Relaxed structures: MoIr3

Biaxial strain was applied to MoIr3 in the (0001) plane. Positive strain is tensile. The atoms and the rest of the lattice relaxed, so that the only stress is the imposed one.

MoIr3 (P63/mmc), -0.5% biaxial strain in the (0001) plane, relaxed in r2SCAN (VASP):
{"group": "P6_3/mmc", "cell": {"a": 5.485, "c": 4.409}, "sites": [["Ir", "6h", 0.1664, 0.3328, 0.25], ["Mo", "2d", "1/3", "2/3", 0.75]]}

MoIr3 (P63/mmc), -0.5% biaxial strain in the (0001) plane, relaxed in PBEsol (VASP):
{"group": "P6_3/mmc", "cell": {"a": 5.456, "c": 4.386}, "sites": [["Ir", "6h", 0.1664, 0.3329, 0.25], ["Mo", "2d", "1/3", "2/3", 0.75]]}

MoIr3 (P63/mmc), -1% biaxial strain in the (0001) plane, relaxed in r2SCAN (VASP):
{"group": "P6_3/mmc", "cell": {"a": 5.457, "c": 4.423}, "sites": [["Ir", "6h", 0.1664, 0.3328, 0.25], ["Mo", "2d", "1/3", "2/3", 0.75]]}

MoIr3 (P63/mmc), -1% biaxial strain in the (0001) plane, relaxed in PBEsol (VASP):
{"group": "P6_3/mmc", "cell": {"a": 5.429, "c": 4.4}, "sites": [["Ir", "6h", 0.1664, 0.3328, 0.25], ["Mo", "2d", "1/3", "2/3", 0.75]]}

MoIr3 (P63/mmc), -1.5% biaxial strain in the (0001) plane, relaxed in r2SCAN (VASP):
{"group": "P6_3/mmc", "cell": {"a": 5.43, "c": 4.437}, "sites": [["Ir", "6h", 0.1664, 0.3327, 0.25], ["Mo", "2d", "1/3", "2/3", 0.75]]}

MoIr3 (P63/mmc), -1.5% biaxial strain in the (0001) plane, relaxed in PBEsol (VASP):
{"group": "P6_3/mmc", "cell": {"a": 5.401, "c": 4.413}, "sites": [["Ir", "6h", 0.1664, 0.3328, 0.25], ["Mo", "2d", "1/3", "2/3", 0.75]]}

MoIr3 (P63/mmc), -1.5% biaxial strain in the (0001) plane, other dimensions held, relaxed in r2SCAN (VASP):
{"group": "P6_3/mmc", "cell": {"a": 5.43, "c": 4.395}, "sites": [["Ir", "6h", 0.1664, 0.3329, 0.25], ["Mo", "2d", "1/3", "2/3", 0.75]]}

MoIr3 (P63/mmc), -1.5% biaxial strain in the (0001) plane, other dimensions held, relaxed in PBEsol (VASP):
{"group": "P6_3/mmc", "cell": {"a": 5.401, "c": 4.373}, "sites": [["Ir", "6h", 0.1665, 0.3329, 0.25], ["Mo", "2d", "1/3", "2/3", 0.75]]}
